Relaxed structures: LaRu2In2B

In LaRu2In2B, every Ru atom was replaced by Mn, Fe or Os. Each began in the structure of LaRu2In2B, and the atoms and the lattice relaxed within its symmetry.

LaRu2In2B (P4/mmm), relaxed in BEEF-vdW (VASP):
{"group": "P4/mmm", "cell": {"a": 4.341, "c": 6.12}, "sites": [["B", "1b", 0, 0, 0.5], ["In", "2h", 0.5, 0.5, 0.2329], ["La", "1a", 0, 0, 0], ["Ru", "2e", 0, 0.5, 0.5]]}

LaMn2In2B (P4/mmm), spin-polarized, relaxed in PBEsol (VASP):
{"group": "P4/mmm", "cell": {"a": 4.118, "c": 6.183}, "sites": [["B", "1b", 0, 0, 0.5], ["In", "2h", 0.5, 0.5, 0.2345], ["La", "1a", 0, 0, 0], ["Mn", "2e", 0, 0.5, 0.5]]}

LaMn2In2B (P4/mmm), spin-polarized, relaxed in BEEF-vdW (VASP):
{"group": "P4/mmm", "cell": {"a": 4.275, "c": 6.273}, "sites": [["B", "1b", 0, 0, 0.5], ["In", "2h", 0.5, 0.5, 0.2331], ["La", "1a", 0, 0, 0], ["Mn", "2e", 0, 0.5, 0.5]]}

LaOs2In2B (P4/mmm), unstable to distortion according to a learned potential, relaxed in PBEsol (VASP):
{"group": "P4/mmm", "cell": {"a": 4.289, "c": 5.999}, "sites": [["B", "1b", 0, 0, 0.5], ["In", "2h", 0.5, 0.5, 0.2275], ["La", "1a", 0, 0, 0], ["Os", "2e", 0, 0.5, 0.5]]}

LaOs2In2B (P4/mmm), unstable to distortion according to a learned potential, relaxed in BEEF-vdW (VASP):
{"group": "P4/mmm", "cell": {"a": 4.345, "c": 6.112}, "sites": [["B", "1b", 0, 0, 0.5], ["In", "2h", 0.5, 0.5, 0.2285], ["La", "1a", 0, 0, 0], ["Os", "2e", 0, 0.5, 0.5]]}

LaMn2In2B (P4/mmm), held on the lattice of LaRu2In2B, spin-polarized, relaxed in r2SCAN (VASP):
{"group": "P4/mmm", "cell": {"a": 4.31, "c": 6.06}, "sites": [["B", "1b", 0, 0, 0.5], ["In", "2h", 0.5, 0.5, 0.2299], ["La", "1a", 0, 0, 0], ["Mn", "2e", 0, 0.5, 0.5]]}

LaMn2In2B (P4/mmm), held on the lattice of LaRu2In2B, spin-polarized, relaxed in PBEsol (VASP):
{"group": "P4/mmm", "cell": {"a": 4.273, "c": 6.001}, "sites": [["B", "1b", 0, 0, 0.5], ["In", "2h", 0.5, 0.5, 0.2343], ["La", "1a", 0, 0, 0], ["Mn", "2e", 0, 0.5, 0.5]]}

LaMn2In2B (P4/mmm), held on the lattice of LaRu2In2B, spin-polarized, relaxed in BEEF-vdW (VASP):
{"group": "P4/mmm", "cell": {"a": 4.34, "c": 6.12}, "sites": [["B", "1b", 0, 0, 0.5], ["In", "2h", 0.5, 0.5, 0.2335], ["La", "1a", 0, 0, 0], ["Mn", "2e", 0, 0.5, 0.5]]}
